Computed properties of LuAuTe2 (R-3m)

This crystal was built from ScAuTe2 (R-3m) by replacing Sc by Lu.

How was it computed?
We optimised the atoms and lattice with plane-wave HSE06 in VASP, keeping the symmetry. We then ran LAK (VASP) on the result. For comparison we relaxed it with r2SCAN (VASP) and the machine-learned potential PET-OMat-S.

Computing times, on virtual CPUs of a shared Intel Xeon server
Method | k-points | One run
HSE06 (VASP) | 4×4×4 | 5.4 min on 12 CPUs
r2SCAN (VASP) | 8×8×8 | 4.1 min on 1 CPU
LAK (VASP) | 8×8×8 | 12 min on 1 CPU
OFR2 (VASP) | 8×8×8 | 3 min on 1 CPU
r2SCAN0 (VASP) | 5×5×5 | 6.4 min on 16 CPUs
PET-OMat-S | n/a | under 1 s on 1 CPU
One run is the wall time to compute the 4-atom cell from scratch, at fixed geometry with those k-points, plus any analysis of its bands, orbitals and charges, which differs between methods. Semilocal runs correct the energies, forces and stresses of HSE06 (VASP) for a coarse k-mesh, and a single run's time leaves them out.

Spin-orbit coupling is left out of the properties listed below, though the crystal holds Te. The HSE06 k-mesh is coarse, which can put its gap about 0.05 eV off.

What does the calculation predict?
Property | Method and value
Band gap (eV) | HSE06 gives 1.66, r2SCAN gives 1.01, LAK gives 1.19
Formation energy (eV/atom) | HSE06 gives −0.963, r2SCAN gives −0.902, PET-OMat-S gives −0.794
Volume per atom (Å³) | HSE06 gives 36.15, r2SCAN gives 35.56, PET-OMat-S gives 36.45
Bulk modulus (GPa) | PET-OMat-S gives 37
Harmonic-mean electron mass (m_e) | r2SCAN gives 0.243, LAK gives 0.243
Harmonic-mean hole mass (m_e) | r2SCAN gives 0.30, LAK gives 0.31

In HSE06 the gap is indirect; the valence edge is mainly Te p. r2SCAN0 typically makes a semiconductor's gap 0.7 eV too wide. The hybrid r2SCAN0 in the program VASP disagrees on the band gap, giving 2.52 eV. PBEsol in the program VASP disagrees on the band gap, giving 0.49 eV.

What is known of its stability?
At 0 K, PBEsol in the program VASP finds no imaginary vibration at the zone centre, though r2SCAN finds a vibration that is very soft or unstable.

Where are the atoms?
The crystal is trigonal (R-3m). Its primitive cell in extended XYZ format, in Å:
4
Lattice="-4.4733 0 0 2.2367 -3.874 0 2.2367 1.2913 8.3446" pbc="T T T"
Lu 2.237 -1.291 4.172
Te 0 0 2.569
Te 0 -2.583 5.776
Au 0 0 0

Lu has 6 Te at 3.04 Å.